Relaxed structures: ZrTiN2

Films of ZrTiN2 with (110) faces were cut to different thicknesses. Each has the bulk's composition, and bare surfaces. Indices refer to the conventional cell of the ordered crystal (P4/mmm). On the cubic axes of the simpler crystal in which Ti and Zr aren't told apart, (110) is of the type {100}. The in-plane lattice was held at the bulk's, and all atoms relaxed.

The (110) surface of ZrTiN2 (P4/mmm), 4.4 Å film, relaxed in PBE (VASP):
8
Lattice="4.4382 0 0 0 4.4567 0 0 0 15.2244" pbc="T T F"
N 0 0 6.535
Zr 0 2.228 6.516
N 2.219 2.228 6.48
Ti 2.219 0 6.675
Ti 2.219 2.228 8.549
Zr 0 0 8.708
N 2.219 0 8.745
N 0 2.228 8.69
